Relaxed structures from a DFT study of Zr on Hf's site in HfO2 (P42/nmc)

They can include metastable forms and reference structures, such as a clean host or a free molecule. Learned potentials proposed many of the starting structures, and made any amorphous part.

A periodic cell (Hf19O40Zr), relaxed in r2SCAN:
60
Lattice="3.5764 7.1528 -5.2019 3.5764 7.1528 5.2019 7.1528 -3.5764 -5.2019" pbc="T T T"
O 9.833 2.674 -8.094
O 8.052 4.477 -7.514
Hf 6.26 4.471 -6.504
Hf 9.832 4.466 -6.5
O 6.258 2.682 -5.493
O 9.834 2.678 -5.492
O 6.264 6.259 -5.495
O 9.832 6.257 -5.493
O 13.413 9.833 -5.493
O 8.044 0.893 -4.914
O 4.478 4.474 -4.915
O 8.049 4.467 -4.913
O 8.045 8.047 -4.915
O 11.621 8.042 -4.913
Hf 8.05 -0.898 -3.908
Hf 4.471 2.685 -3.904
Hf 8.05 2.681 -3.899
Hf 4.471 6.26 -3.903
Hf 8.05 6.256 -3.906
Hf 11.624 6.254 -3.899
Hf 8.053 9.835 -3.903
Hf 11.624 9.831 -3.906
O 6.265 -0.886 -2.891
O 2.682 2.681 -2.891
O 6.259 2.69 -2.891
O 9.84 2.684 -2.893
O 6.261 6.249 -2.898
O 9.838 6.24 -2.892
O 6.26 9.84 -2.897
O 9.839 9.844 -2.891
O 4.475 0.898 -2.311
O 8.051 0.903 -2.312
O 4.469 4.468 -2.314
O 8.048 4.465 -2.313
O 4.455 8.042 -2.326
O 8.064 8.042 -2.324
O 11.62 8.044 -2.313
O 8.05 11.628 -2.314
Hf 2.686 0.893 -1.304
Hf 6.262 0.889 -1.304
Hf 2.681 4.469 -1.305
Hf 6.257 4.46 -1.306
Hf 9.837 4.47 -1.306
Zr 6.259 8.043 -1.303
Hf 9.838 8.049 -1.296
Hf 6.264 11.629 -1.302
O 2.679 2.681 -0.292
O 6.264 2.677 -0.289
O 6.261 6.242 -0.282
O 9.838 6.256 -0.29
O 6.269 9.846 -0.283
O 0.895 0.892 0.282
O 4.472 4.465 0.286
O 8.056 4.467 0.289
O 4.466 8.045 0.289
O 8.06 8.044 0.292
Hf 4.478 6.253 1.3
Hf 8.055 6.252 1.3
O 6.264 6.26 2.311
O 4.476 8.043 2.885

A periodic cell (Hf19O40Zr, charge +2), relaxed in r2SCAN:
60
Lattice="3.5764 7.1528 -5.2019 3.5764 7.1528 5.2019 7.1528 -3.5764 -5.2019" pbc="T T T"
O 9.923 2.916 -8.065
O 7.903 4.472 -7.623
Hf 6.133 4.458 -6.557
Hf 9.541 4.498 -6.479
O 6.265 2.682 -5.533
O 6.198 6.231 -5.514
O 9.759 6.289 -5.459
O 13.458 9.802 -5.491
O 9.823 2.699 -5.437
O 8.045 0.953 -5.006
O 4.487 4.413 -5.005
O 8.02 4.49 -4.983
O 7.973 8.059 -4.989
O 11.631 8.077 -4.977
Hf 8.028 -0.816 -4.01
Hf 4.49 6.18 -4.011
Hf 4.49 2.662 -3.933
Hf 8.026 2.709 -3.94
Hf 8.076 6.299 -3.906
Hf 11.697 6.378 -3.855
Hf 8.006 9.787 -3.923
Hf 11.671 9.888 -3.918
O 6.328 -1.157 -2.889
O 2.746 2.644 -2.853
O 6.258 2.687 -2.9
O 9.768 2.703 -2.852
O 9.899 6.292 -2.898
O 6.197 6.484 -2.891
O 6.176 9.626 -2.872
O 9.837 9.837 -2.945
O 4.507 0.764 -2.373
O 8.008 0.832 -2.4
O 4.498 4.528 -2.4
O 8.021 4.588 -2.38
O 8.197 8.048 -2.427
O 11.747 8.098 -2.409
O 7.931 11.575 -2.406
Hf 9.967 8.062 -1.357
Hf 2.693 0.884 -1.315
Hf 6.253 0.9 -1.302
Hf 2.775 4.504 -1.282
Hf 6.265 4.466 -1.318
Hf 9.826 4.481 -1.313
Zr 6.55 8.021 -1.265
Hf 6.163 11.599 -1.296
O 4.457 8.049 -1.114
O 2.643 2.714 -0.293
O 6.255 2.688 -0.315
O 9.908 6.288 -0.315
O 6.342 6.208 -0.245
O 6.271 9.844 -0.228
O 4.449 4.448 0.225
O 8.134 4.457 0.212
O 8.093 8.027 0.236
O 0.903 0.893 0.378
O 4.482 8.047 0.374
Hf 8.022 6.211 1.306
Hf 4.397 6.145 1.352
O 6.197 6.225 2.307
O 4.47 8.042 2.868

A periodic cell (Hf19O40Zr, charge -2, atomic moments summing to 1.5 μB), relaxed in r2SCAN:
60
Lattice="3.5764 7.1528 -5.2019 3.5764 7.1528 5.2019 7.1528 -3.5764 -5.2019" pbc="T T T"
O 9.823 2.512 -8.111
O 8.128 4.512 -7.497
Hf 6.318 4.495 -6.479
Hf 9.854 4.484 -6.445
O 6.367 2.698 -5.52
O 9.739 2.685 -5.524
O 9.867 6.283 -5.534
O 13.42 9.815 -5.487
O 6.275 6.316 -5.434
O 8.126 8.063 -5.011
O 8.071 0.859 -4.869
O 4.559 4.478 -4.86
O 8.032 4.52 -4.873
O 11.539 8.062 -4.876
Hf 8.103 -0.959 -3.897
Hf 4.397 2.703 -3.857
Hf 8.049 2.687 -3.871
Hf 11.592 6.24 -3.931
Hf 4.469 6.31 -3.908
Hf 7.995 6.335 -3.898
Hf 8.048 9.798 -3.906
Hf 11.623 9.846 -3.906
O 6.295 -0.711 -2.932
O 6.225 2.607 -2.932
O 9.873 2.779 -2.935
O 9.804 6.089 -2.934
O 9.846 10.01 -2.902
O 2.619 2.695 -2.824
O 6.236 6.079 -2.836
O 6.283 10.04 -2.833
O 4.303 8.028 -2.493
O 8.214 8.069 -2.491
O 4.432 0.939 -2.351
O 8.004 4.335 -2.252
O 11.547 8.012 -2.292
O 8.094 1.06 -2.245
O 4.438 4.349 -2.231
O 8.086 11.766 -2.229
Hf 6.265 0.945 -1.351
Hf 9.836 4.436 -1.355
Zr 6.258 8.063 -1.411
Hf 2.686 0.9 -1.315
Hf 2.628 4.462 -1.274
Hf 6.23 4.511 -1.264
Hf 6.293 11.602 -1.266
Hf 9.818 8.055 -1.245
O 6.253 2.721 -0.283
O 9.808 6.252 -0.334
O 2.675 2.639 -0.23
O 6.267 6.196 -0.147
O 6.254 9.923 -0.139
O 0.82 0.892 0.188
O 4.388 4.479 0.344
O 8.128 4.475 0.322
O 4.412 8.024 0.252
O 8.111 8.09 0.252
Hf 4.549 6.255 1.342
Hf 8.085 6.298 1.269
O 6.329 6.263 2.372
O 4.517 8.02 2.849

A periodic cell (Hf19O40Zr, charge -4), relaxed in r2SCAN:
60
Lattice="3.5764 7.1528 -5.2019 3.5764 7.1528 5.2019 7.1528 -3.5764 -5.2019" pbc="T T T"
O 9.891 2.562 -8.212
O 8.084 4.314 -7.479
Hf 9.908 4.498 -6.556
Hf 6.308 4.502 -6.378
O 9.437 2.698 -5.672
O 6.466 2.621 -5.58
O 13.604 9.785 -5.577
O 9.651 6.275 -5.502
O 6.253 6.411 -5.461
O 11.566 8.106 -5.023
O 8.092 0.767 -4.922
O 8.111 8.108 -4.91
O 7.885 4.555 -4.83
O 4.914 4.473 -4.72
Hf 11.797 6.119 -4.212
Hf 8.028 2.664 -4.026
Hf 8.023 -0.934 -3.85
Hf 4.561 6.288 -3.935
Hf 7.981 9.87 -3.88
Hf 4.38 2.714 -3.792
Hf 8.121 6.327 -3.849
Hf 11.595 9.829 -3.796
O 9.832 2.623 -2.995
O 6.226 -0.923 -2.884
O 6.259 2.78 -2.914
O 6.308 6.094 -2.872
O 9.913 6.231 -2.898
O 9.753 9.916 -2.927
O 6.209 9.942 -2.815
O 2.595 2.805 -2.741
O 4.472 7.925 -2.474
O 7.931 1.009 -2.428
O 8.013 8.06 -2.363
O 4.477 0.971 -2.33
O 8.13 4.427 -2.278
O 11.551 8.234 -2.315
O 4.442 4.424 -2.182
O 8.055 11.7 -2.185
Hf 6.306 4.496 -1.403
Hf 9.763 8.025 -1.364
Hf 6.124 11.662 -1.421
Hf 2.698 0.957 -1.332
Hf 2.585 4.471 -1.278
Hf 9.896 4.461 -1.314
Hf 6.263 0.936 -1.24
Zr 6.073 8.213 -0.994
O 6.197 2.767 -0.298
O 9.793 6.247 -0.32
O 2.722 2.637 -0.213
O 6.293 6.167 -0.149
O 6.619 10.175 -0.136
O 0.848 0.953 0.221
O 4.052 7.796 0.24
O 8.176 4.427 0.318
O 8.232 8.096 0.278
O 4.251 4.54 0.396
Hf 8.033 6.296 1.216
Hf 4.623 6.246 1.431
O 6.404 6.127 2.449
O 4.527 7.922 2.849

A periodic cell (Hf19O40Zr, charge -3, atomic moments summing to 0.7 μB), relaxed in r2SCAN:
60
Lattice="3.5764 7.1528 -5.2019 3.5764 7.1528 5.2019 7.1528 -3.5764 -5.2019" pbc="T T T"
O 9.882 2.565 -8.199
O 8.079 4.343 -7.5
Hf 9.899 4.504 -6.564
Hf 6.303 4.5 -6.387
O 9.468 2.71 -5.657
O 6.45 2.624 -5.563
O 13.607 9.784 -5.571
O 9.701 6.286 -5.52
O 6.259 6.394 -5.458
O 11.572 8.1 -5.011
O 8.087 0.786 -4.924
O 8.106 8.106 -4.899
O 7.902 4.555 -4.847
O 4.884 4.466 -4.738
Hf 11.749 6.141 -4.169
Hf 8.029 2.672 -4.017
Hf 8.033 -0.927 -3.876
Hf 4.546 6.284 -3.936
Hf 8.104 6.32 -3.853
Hf 7.986 9.878 -3.877
Hf 4.389 2.709 -3.786
Hf 11.592 9.819 -3.799
O 9.831 2.64 -2.982
O 6.24 -0.923 -2.899
O 6.266 2.762 -2.897
O 6.294 6.113 -2.866
O 9.921 6.233 -2.924
O 9.758 9.898 -2.91
O 2.592 2.787 -2.757
O 6.211 9.93 -2.807
O 4.47 7.939 -2.462
O 7.941 0.981 -2.405
O 4.466 0.982 -2.311
O 8.121 4.452 -2.289
O 8.006 8.05 -2.337
O 11.555 8.205 -2.321
O 4.443 4.414 -2.194
O 8.056 11.694 -2.201
Hf 6.3 4.505 -1.395
Hf 9.769 8.031 -1.351
Hf 6.135 11.661 -1.415
Hf 2.693 0.953 -1.307
Hf 9.895 4.449 -1.326
Hf 2.593 4.478 -1.281
Hf 6.245 0.971 -1.249
Zr 6.107 8.203 -1.027
O 6.193 2.775 -0.281
O 9.798 6.242 -0.33
O 2.712 2.647 -0.208
O 6.284 6.179 -0.154
O 6.568 10.142 -0.124
O 0.861 0.946 0.214
O 4.12 7.826 0.219
O 8.177 4.414 0.299
O 8.191 8.073 0.305
O 4.256 4.538 0.386
Hf 8.061 6.243 1.225
Hf 4.615 6.238 1.427
O 6.398 6.161 2.426
O 4.532 7.938 2.83

A periodic cell (Hf19O40Zr, charge -1, atomic moments summing to 0.8 μB), relaxed in r2SCAN:
60
Lattice="3.5764 7.1528 -5.2019 3.5764 7.1528 5.2019 7.1528 -3.5764 -5.2019" pbc="T T T"
O 9.816 2.612 -8.103
O 8.083 4.498 -7.509
Hf 6.284 4.483 -6.489
Hf 9.859 4.47 -6.494
O 6.284 2.684 -5.507
O 9.816 2.682 -5.507
O 6.283 6.281 -5.479
O 9.819 6.272 -5.511
O 13.423 9.822 -5.496
O 8.06 0.889 -4.9
O 4.542 4.491 -4.895
O 8.037 4.478 -4.901
O 11.59 8.045 -4.912
O 8.052 8.054 -4.945
Hf 8.057 -0.904 -3.911
Hf 4.447 2.69 -3.907
Hf 8.052 2.683 -3.892
Hf 4.474 6.281 -3.89
Hf 8.045 6.269 -3.909
Hf 11.623 6.259 -3.903
Hf 8.052 9.814 -3.891
Hf 11.626 9.834 -3.913
O 6.274 -0.84 -2.902
O 2.668 2.683 -2.862
O 6.256 2.676 -2.905
O 9.848 2.701 -2.906
O 6.272 6.187 -2.877
O 9.83 6.211 -2.903
O 6.254 9.913 -2.877
O 9.861 9.911 -2.901
O 4.405 7.977 -2.406
O 8.121 8.12 -2.405
O 4.465 0.916 -2.329
O 8.056 0.934 -2.299
O 4.458 4.446 -2.291
O 8.049 4.442 -2.299
O 11.596 8.026 -2.306
O 8.068 11.658 -2.292
Hf 2.689 0.897 -1.307
Hf 6.26 0.908 -1.318
Hf 2.666 4.462 -1.29
Hf 6.25 4.481 -1.306
Hf 9.845 4.457 -1.319
Zr 6.262 8.049 -1.299
Hf 9.82 8.049 -1.291
Hf 6.277 11.615 -1.304
O 2.666 2.665 -0.275
O 6.258 2.697 -0.293
O 9.857 6.246 -0.309
O 6.193 6.191 -0.201
O 6.339 9.906 -0.199
O 0.894 0.889 0.256
O 4.409 4.453 0.306
O 8.088 4.472 0.291
O 8.121 8.037 0.279
O 4.405 8.059 0.278
Hf 4.504 6.253 1.294
Hf 8.057 6.258 1.295
O 6.283 6.266 2.339
O 4.488 8.035 2.872

A periodic cell (Hf19O40Zr, charge +1, atomic moments summing to 0.9 μB), relaxed in r2SCAN:
60
Lattice="3.5764 7.1528 -5.2019 3.5764 7.1528 5.2019 7.1528 -3.5764 -5.2019" pbc="T T T"
O 9.848 2.76 -8.086
O 7.969 4.473 -7.569
Hf 6.194 4.476 -6.518
Hf 9.669 4.492 -6.489
O 6.273 2.681 -5.52
O 9.834 2.704 -5.472
O 6.218 6.255 -5.499
O 9.82 6.277 -5.472
O 13.467 9.814 -5.5
O 8.054 0.939 -4.968
O 4.499 4.43 -4.963
O 8.04 4.495 -4.951
O 8.011 8.053 -4.954
O 11.633 8.07 -4.963
Hf 8.035 -0.811 -3.941
Hf 4.472 2.657 -3.92
Hf 8.037 2.714 -3.928
Hf 4.474 6.177 -3.939
Hf 8.063 6.286 -3.901
Hf 11.649 6.333 -3.886
Hf 8.033 9.822 -3.921
Hf 11.635 9.852 -3.916
O 6.263 -0.983 -2.889
O 2.704 2.662 -2.883
O 6.257 2.691 -2.906
O 9.804 2.674 -2.884
O 6.25 6.312 -2.888
O 9.86 6.268 -2.896
O 6.241 9.779 -2.889
O 9.834 9.83 -2.927
O 8.025 0.86 -2.364
O 4.473 4.498 -2.359
O 8.123 8.039 -2.371
O 11.67 8.06 -2.37
O 8.008 11.611 -2.366
O 4.482 0.858 -2.341
O 8.047 4.498 -2.346
O 4.455 8.046 -1.897
Hf 2.7 0.898 -1.299
Hf 6.257 0.897 -1.312
Hf 2.712 4.494 -1.297
Hf 6.258 4.468 -1.334
Hf 9.817 4.47 -1.288
Zr 6.408 8.03 -1.266
Hf 9.9 8.048 -1.328
Hf 6.221 11.614 -1.321
O 2.645 2.698 -0.3
O 6.257 2.69 -0.313
O 6.3 6.211 -0.258
O 9.901 6.271 -0.303
O 6.278 9.852 -0.262
O 4.441 4.457 0.245
O 8.114 4.46 0.249
O 8.072 8.026 0.265
O 4.502 8.048 0.403
O 0.901 0.894 0.479
Hf 4.439 6.193 1.325
Hf 8.025 6.228 1.303
O 6.236 6.25 2.312
O 4.467 8.032 2.939

A periodic cell (Hf19O40Zr, charge -2), relaxed in r2SCAN:
60
Lattice="3.5764 7.1528 -5.2019 3.5764 7.1528 5.2019 7.1528 -3.5764 -5.2019" pbc="T T T"
O 9.777 2.259 -8.419
O 8.13 4.377 -7.606
Hf 6.257 4.478 -6.481
Hf 9.809 4.742 -6.389
O 9.533 2.753 -5.788
O 13.694 9.775 -5.774
O 6.424 2.687 -5.538
O 6.117 6.264 -5.503
O 9.607 6.507 -5.314
O 7.98 4.614 -4.954
O 11.71 8.105 -5.027
O 7.972 0.817 -4.945
O 4.562 4.341 -4.945
O 7.654 8.112 -4.591
Hf 8.079 2.703 -4.08
Hf 4.417 6.252 -4.078
Hf 11.605 6.277 -4.016
Hf 8.041 -0.887 -3.795
Hf 11.451 9.791 -3.801
Hf 4.451 2.643 -3.71
Hf 8.017 6.318 -3.726
O 9.867 3.067 -3.201
O 6.378 2.74 -2.86
O 9.905 6.163 -2.859
O 6.212 -0.76 -2.78
O 2.568 2.752 -2.833
O 6.108 6.18 -2.844
O 6.302 9.762 -2.792
O 9.663 9.93 -2.842
O 8.259 1.115 -2.482
O 4.193 7.81 -2.505
O 11.435 8.086 -2.38
O 7.968 11.746 -2.38
O 4.457 4.302 -2.267
O 8.024 4.618 -2.29
O 4.516 1.192 -2.019
O 7.994 7.776 -2.038
Hf 9.899 4.409 -1.463
Hf 2.568 4.539 -1.455
Hf 6.499 0.934 -1.41
Zr 5.954 8.065 -1.392
Hf 6.242 4.492 -1.315
Hf 6.265 11.372 -1.195
Hf 2.728 0.991 -1.128
Hf 9.76 7.957 -1.129
O 6.148 2.633 -0.213
O 2.699 2.846 -0.223
O 9.805 6.107 -0.223
O 6.352 6.311 -0.18
O 6.472 9.654 -0.072
O 8.031 4.302 0.217
O 4.476 4.655 0.233
O 4.326 8.004 0.216
O 0.972 0.981 0.266
O 8.417 8.005 0.609
Hf 4.405 2.867 1.2
Hf 8.099 6.088 1.205
Hf 4.635 6.32 1.423
O 6.431 6.216 2.39
O 4.615 7.99 2.855

A periodic cell (Hf19O40Zr, charge -3, atomic moments summing to 0.8 μB), relaxed in r2SCAN:
60
Lattice="3.5764 7.1528 -5.2019 3.5764 7.1528 5.2019 7.1528 -3.5764 -5.2019" pbc="T T T"
O 9.879 2.509 -8.021
O 8.25 4.45 -7.58
Hf 6.46 4.553 -6.585
Hf 9.891 4.321 -6.372
O 10.252 6.244 -5.831
O 13.382 9.976 -5.451
O 9.708 2.521 -5.45
O 6.391 2.86 -5.449
O 6.136 6.242 -5.35
O 8.238 7.809 -5.124
O 7.95 0.785 -4.992
O 8.146 4.597 -4.993
O 11.774 8.076 -4.881
O 4.221 4.536 -4.604
Hf 11.561 6.184 -4.08
Hf 4.431 6.54 -4.006
Hf 8.091 9.57 -4.006
Hf 8.048 2.689 -3.891
Hf 11.626 9.843 -3.894
Hf 8.329 -0.89 -3.74
Hf 4.326 2.74 -3.724
Hf 7.77 6.268 -3.741
O 6.314 -0.547 -3.19
O 9.784 5.926 -3.191
O 6.25 2.504 -2.957
O 9.847 2.877 -2.957
O 2.485 2.734 -2.79
O 9.794 10.023 -2.817
O 5.981 5.992 -2.698
O 6.543 10.121 -2.697
O 8.236 7.978 -2.515
O 4.282 8.13 -2.515
O 11.424 8.082 -2.377
O 4.359 1.006 -2.348
O 8.202 0.99 -2.336
O 7.896 4.394 -2.338
O 4.406 4.048 -1.956
O 8.117 12.065 -1.956
Hf 6.254 0.878 -1.503
Hf 9.843 4.503 -1.502
Zr 6.259 8.058 -1.526
Hf 2.486 4.406 -1.385
Hf 9.782 8.214 -1.171
Hf 2.684 0.904 -1.149
Hf 6.189 4.502 -1.091
Hf 6.333 11.61 -1.091
O 9.423 6.291 -0.63
O 6.293 2.558 -0.249
O 6.293 6.326 -0.16
O 6.23 9.786 -0.16
O 2.81 2.719 -0.146
O 0.708 1.149 0.078
O 4.382 7.897 0.24
O 8.141 8.216 0.241
O 7.902 4.458 0.32
O 4.726 4.422 0.599
Hf 8.115 6.352 1.12
Hf 4.618 6.22 1.476
O 6.461 6.222 2.411
O 4.587 7.951 2.854

A periodic cell (Hf19O40Zr, charge -4), relaxed in r2SCAN:
60
Lattice="3.5764 7.1528 -5.2019 3.5764 7.1528 5.2019 7.1528 -3.5764 -5.2019" pbc="T T T"
O 9.768 2.123 -8.442
O 8.117 4.349 -7.594
Hf 6.289 4.494 -6.47
Hf 9.777 4.725 -6.366
O 9.523 2.721 -5.808
O 13.638 9.812 -5.733
O 6.454 2.684 -5.568
O 6.15 6.278 -5.439
O 9.637 6.528 -5.326
O 11.69 8.097 -5.077
O 8.014 0.748 -5.005
O 4.572 4.361 -4.903
O 8.001 4.584 -4.935
O 7.696 8.08 -4.627
Hf 8.103 2.59 -4.111
Hf 4.397 6.343 -4.087
Hf 11.601 6.283 -4.068
Hf 11.456 9.78 -3.808
Hf 4.41 2.67 -3.675
Hf 7.996 6.285 -3.715
Hf 8.161 -1.072 -3.57
O 9.873 3.063 -3.225
O 6.389 2.682 -2.918
O 9.914 6.093 -2.904
O 9.656 9.991 -2.855
O 6.183 -0.749 -2.752
O 2.512 2.739 -2.793
O 6.063 6.093 -2.828
O 6.531 10.02 -2.703
O 3.936 7.739 -2.581
O 8.292 1.104 -2.48
O 11.371 8.079 -2.416
O 8.008 4.633 -2.251
O 8.077 11.974 -2.26
O 4.44 4.189 -2.164
O 8.027 7.752 -2.108
O 4.513 1.231 -2.024
Hf 6.505 0.952 -1.468
Hf 9.918 4.426 -1.488
Zr 5.947 8.161 -1.536
Hf 2.502 4.48 -1.438
Hf 6.228 4.56 -1.265
Hf 6.34 11.426 -1.17
Hf 2.727 0.971 -1.143
Hf 9.746 7.945 -1.11
O 9.648 6.101 -0.298
O 6.171 2.619 -0.233
O 2.767 2.795 -0.218
O 6.35 6.297 -0.136
O 6.4 9.718 -0.016
O 0.882 1.006 0.132
O 4.304 8.03 0.181
O 7.979 4.297 0.26
O 4.487 4.657 0.298
O 8.406 8.05 0.597
Hf 4.447 2.818 1.134
Hf 8.119 6.116 1.183
Hf 4.697 6.346 1.433
O 6.51 6.315 2.437
O 4.626 7.963 2.82

A periodic cell (Hf19O40Zr, charge +2), relaxed in HSE06:
60
Lattice="3.5764 7.1528 -5.2019 3.5764 7.1528 5.2019 7.1528 -3.5764 -5.2019" pbc="T T T"
O 9.924 2.912 -8.052
O 7.906 4.469 -7.64
Hf 6.136 4.454 -6.557
Hf 9.541 4.497 -6.487
O 6.265 2.681 -5.505
O 6.203 6.23 -5.496
O 13.451 9.8 -5.474
O 9.826 2.705 -5.419
O 9.766 6.283 -5.441
O 8.05 0.953 -5.026
O 4.482 4.413 -5.023
O 8.009 4.489 -4.999
O 7.981 8.06 -5.007
O 11.631 8.067 -4.998
Hf 8.032 -0.81 -4.014
Hf 4.489 6.174 -4.013
Hf 4.491 2.661 -3.933
Hf 8.023 2.708 -3.938
Hf 8.068 6.297 -3.907
Hf 11.69 6.368 -3.852
Hf 8.006 9.794 -3.923
Hf 11.667 9.881 -3.92
O 6.333 -1.153 -2.876
O 6.259 2.687 -2.874
O 9.892 6.294 -2.877
O 6.19 6.49 -2.871
O 6.173 9.625 -2.855
O 9.835 9.829 -2.92
O 2.743 2.646 -2.836
O 9.768 2.702 -2.833
O 4.509 0.768 -2.393
O 8.01 0.835 -2.419
O 4.497 4.526 -2.419
O 8.017 4.587 -2.399
O 8.187 8.046 -2.437
O 11.746 8.1 -2.426
O 7.934 11.571 -2.423
Hf 9.963 8.063 -1.36
Hf 2.693 0.882 -1.318
Hf 6.254 0.899 -1.298
Hf 2.772 4.509 -1.285
Hf 6.263 4.471 -1.312
Hf 9.825 4.481 -1.313
Zr 6.554 8.023 -1.268
Hf 6.167 11.591 -1.298
O 4.466 8.049 -1.099
O 2.651 2.715 -0.276
O 6.258 2.687 -0.29
O 9.9 6.288 -0.296
O 6.343 6.221 -0.234
O 6.275 9.834 -0.215
O 4.457 4.458 0.207
O 8.123 4.455 0.192
O 8.098 8.029 0.216
O 4.491 8.047 0.331
O 0.9 0.894 0.357
Hf 8.027 6.216 1.3
Hf 4.398 6.155 1.356
O 6.2 6.229 2.326
O 4.467 8.042 2.843

A periodic cell (Hf19O40Zr, charge +1, net moment 1 μB), relaxed in HSE06:
60
Lattice="3.5764 7.1528 -5.2019 3.5764 7.1528 5.2019 7.1528 -3.5764 -5.2019" pbc="T T T"
O 9.855 2.775 -8.07
O 7.966 4.469 -7.586
Hf 6.189 4.471 -6.527
Hf 9.657 4.493 -6.477
O 6.272 2.68 -5.5
O 9.82 2.7 -5.452
O 6.217 6.252 -5.482
O 13.463 9.809 -5.484
O 9.809 6.282 -5.45
O 8.052 0.939 -4.992
O 4.496 4.428 -4.987
O 8.035 4.497 -4.968
O 8.013 8.06 -4.969
O 11.639 8.057 -4.981
Hf 8.038 -0.805 -3.947
Hf 4.472 2.656 -3.919
Hf 8.038 2.713 -3.926
Hf 4.476 6.17 -3.945
Hf 8.058 6.292 -3.897
Hf 11.645 6.307 -3.897
Hf 8.029 9.829 -3.92
Hf 11.636 9.846 -3.916
O 6.271 -0.997 -2.87
O 2.703 2.661 -2.866
O 6.258 2.689 -2.885
O 9.805 2.679 -2.866
O 6.245 6.332 -2.868
O 9.859 6.265 -2.876
O 6.236 9.762 -2.872
O 9.832 9.826 -2.908
O 4.485 0.853 -2.363
O 8.025 0.863 -2.387
O 4.475 4.496 -2.385
O 8.041 4.504 -2.367
O 8.12 8.04 -2.38
O 11.675 8.06 -2.392
O 8.004 11.61 -2.389
O 4.465 8.045 -1.834
Hf 2.701 0.895 -1.3
Hf 6.256 0.895 -1.307
Hf 2.715 4.498 -1.302
Hf 6.258 4.472 -1.327
Hf 9.816 4.471 -1.289
Zr 6.426 8.03 -1.254
Hf 9.905 8.05 -1.336
Hf 6.221 11.606 -1.324
O 2.646 2.702 -0.283
O 6.26 2.688 -0.293
O 9.896 6.273 -0.284
O 6.314 6.218 -0.244
O 6.294 9.845 -0.249
O 4.447 4.469 0.225
O 8.107 4.456 0.231
O 8.073 8.025 0.245
O 4.502 8.047 0.326
O 0.898 0.894 0.476
Hf 4.44 6.218 1.313
Hf 8.03 6.224 1.306
O 6.234 6.256 2.328
O 4.466 8.035 2.929

A periodic cell (Hf19O40Zr), relaxed in HSE06:
60
Lattice="3.5764 7.1528 -5.2019 3.5764 7.1528 5.2019 7.1528 -3.5764 -5.2019" pbc="T T T"
O 9.833 2.675 -8.075
O 8.055 4.476 -7.536
Hf 6.265 4.472 -6.502
Hf 9.836 4.466 -6.498
O 6.258 2.684 -5.474
O 9.836 2.678 -5.476
O 6.264 6.258 -5.474
O 9.833 6.257 -5.474
O 13.414 9.831 -5.474
O 8.044 0.894 -4.932
O 4.476 4.471 -4.937
O 8.051 4.468 -4.932
O 8.045 8.046 -4.932
O 11.621 8.041 -4.932
Hf 8.051 -0.896 -3.909
Hf 4.471 2.68 -3.906
Hf 8.052 2.682 -3.901
Hf 4.47 6.259 -3.905
Hf 8.049 6.257 -3.907
Hf 11.623 6.253 -3.902
Hf 8.05 9.831 -3.909
Hf 11.623 9.83 -3.908
O 6.264 -0.886 -2.871
O 2.682 2.682 -2.873
O 6.26 2.689 -2.873
O 9.841 2.683 -2.873
O 9.836 6.245 -2.871
O 6.259 6.256 -2.872
O 6.262 9.834 -2.872
O 9.836 9.843 -2.871
O 4.474 0.897 -2.332
O 8.049 0.902 -2.332
O 4.469 4.467 -2.334
O 8.049 4.466 -2.331
O 4.473 8.042 -2.338
O 8.052 8.043 -2.334
O 11.618 8.042 -2.333
O 8.05 11.626 -2.335
Hf 2.688 0.893 -1.301
Hf 6.26 0.891 -1.301
Hf 2.68 4.469 -1.302
Hf 6.259 4.463 -1.305
Hf 9.839 4.469 -1.305
Zr 6.262 8.043 -1.299
Hf 9.837 8.048 -1.29
Hf 6.259 11.625 -1.302
O 2.678 2.682 -0.273
O 6.262 2.681 -0.271
O 6.26 6.255 -0.272
O 9.838 6.255 -0.271
O 6.268 9.834 -0.272
O 0.896 0.892 0.267
O 4.471 4.468 0.268
O 8.055 4.468 0.269
O 4.473 8.047 0.263
O 8.053 8.043 0.268
Hf 4.477 6.259 1.296
Hf 8.051 6.255 1.298
O 6.262 6.259 2.329
O 4.478 8.044 2.868

A periodic cell (Hf19O40Zr, charge -1, net moment 1 μB), relaxed in HSE06:
60
Lattice="3.5764 7.1528 -5.2019 3.5764 7.1528 5.2019 7.1528 -3.5764 -5.2019" pbc="T T T"
O 9.818 2.61 -8.086
O 8.089 4.501 -7.528
Hf 6.287 4.482 -6.489
Hf 9.867 4.475 -6.491
O 6.288 2.681 -5.492
O 9.813 2.686 -5.491
O 6.286 6.281 -5.458
O 9.816 6.275 -5.491
O 13.424 9.816 -5.477
O 8.052 8.059 -4.963
O 8.059 0.887 -4.918
O 4.547 4.486 -4.915
O 8.039 4.48 -4.917
O 11.591 8.044 -4.928
Hf 8.063 -0.909 -3.912
Hf 4.445 2.686 -3.91
Hf 8.052 2.683 -3.894
Hf 4.476 6.279 -3.891
Hf 8.04 6.276 -3.912
Hf 11.624 6.256 -3.904
Hf 8.05 9.817 -3.891
Hf 11.626 9.836 -3.912
O 6.277 -0.838 -2.886
O 6.257 2.678 -2.886
O 9.847 2.699 -2.887
O 6.272 6.195 -2.854
O 9.827 6.21 -2.885
O 6.253 9.903 -2.853
O 9.859 9.915 -2.883
O 2.667 2.684 -2.843
O 4.419 7.979 -2.416
O 8.107 8.118 -2.415
O 4.466 0.916 -2.349
O 8.056 0.936 -2.316
O 4.46 4.443 -2.311
O 8.048 4.44 -2.317
O 11.591 8.023 -2.326
O 8.066 11.66 -2.311
Hf 2.689 0.895 -1.307
Hf 6.258 0.913 -1.318
Hf 2.665 4.463 -1.288
Hf 6.251 4.489 -1.305
Hf 9.847 4.452 -1.319
Zr 6.263 8.048 -1.296
Hf 9.811 8.044 -1.288
Hf 6.276 11.606 -1.304
O 2.663 2.664 -0.256
O 6.257 2.702 -0.275
O 9.862 6.244 -0.289
O 6.195 6.204 -0.191
O 6.335 9.892 -0.19
O 0.895 0.885 0.238
O 4.404 4.458 0.288
O 8.088 4.474 0.273
O 8.113 8.035 0.256
O 4.413 8.061 0.255
Hf 4.507 6.256 1.292
Hf 8.054 6.261 1.296
O 6.282 6.265 2.358
O 4.488 8.035 2.852
